Relaxed structures: ZrTi2Si2

A uniaxial stress strained ZrTi2Si2 along [001]. Positive strain is tensile. Indices refer to the conventional cell of the ordered crystal (P4/mbm). The atoms and the rest of the lattice relaxed, so that the only stress is the imposed one.

ZrTi2Si2 (P4/mbm), -1% uniaxial strain along [001], relaxed in r2SCAN (VASP):
{"group": "P4/mbm", "cell": {"a": 6.951, "c": 3.357}, "sites": [["Si", "4g", 0.1226, 0.3774, 0], ["Ti", "4h", 0.1721, 0.6721, 0.5], ["Zr", "2a", 0, 0, 0]]}

ZrTi2Si2 (P4/mbm), -1% uniaxial strain along [001], relaxed in PBEsol (VASP):
{"group": "P4/mbm", "cell": {"a": 6.918, "c": 3.304}, "sites": [["Si", "4g", 0.1231, 0.3769, 0], ["Ti", "4h", 0.1723, 0.6723, 0.5], ["Zr", "2a", 0, 0, 0]]}

ZrTi2Si2 (P4/mbm), -2% uniaxial strain along [001], relaxed in r2SCAN (VASP):
{"group": "P4/mbm", "cell": {"a": 6.967, "c": 3.323}, "sites": [["Si", "4g", 0.1225, 0.3775, 0], ["Ti", "4h", 0.1722, 0.6722, 0.5], ["Zr", "2a", 0, 0, 0]]}

ZrTi2Si2 (P4/mbm), -2% uniaxial strain along [001], relaxed in PBEsol (VASP):
{"group": "P4/mbm", "cell": {"a": 6.934, "c": 3.271}, "sites": [["Si", "4g", 0.123, 0.377, 0], ["Ti", "4h", 0.1723, 0.6723, 0.5], ["Zr", "2a", 0, 0, 0]]}

ZrTi2Si2 (P4/mbm), -3% uniaxial strain along [001], relaxed in r2SCAN (VASP):
{"group": "P4/mbm", "cell": {"a": 6.982, "c": 3.289}, "sites": [["Si", "4g", 0.1224, 0.3776, 0], ["Ti", "4h", 0.1722, 0.6722, 0.5], ["Zr", "2a", 0, 0, 0]]}

ZrTi2Si2 (P4/mbm), -3% uniaxial strain along [001], relaxed in PBEsol (VASP):
{"group": "P4/mbm", "cell": {"a": 6.95, "c": 3.237}, "sites": [["Si", "4g", 0.1229, 0.3771, 0], ["Ti", "4h", 0.1724, 0.6724, 0.5], ["Zr", "2a", 0, 0, 0]]}

ZrTi2Si2 (P4/mbm), -3% uniaxial strain along [001], other dimensions held, relaxed in r2SCAN (VASP):
{"group": "P4/mbm", "cell": {"a": 6.934, "c": 3.289}, "sites": [["Si", "4g", 0.1224, 0.3776, 0], ["Ti", "4h", 0.1723, 0.6723, 0.5], ["Zr", "2a", 0, 0, 0]]}

ZrTi2Si2 (P4/mbm), -3% uniaxial strain along [001], other dimensions held, relaxed in PBEsol (VASP):
{"group": "P4/mbm", "cell": {"a": 6.902, "c": 3.237}, "sites": [["Si", "4g", 0.1229, 0.3771, 0], ["Ti", "4h", 0.1725, 0.6725, 0.5], ["Zr", "2a", 0, 0, 0]]}
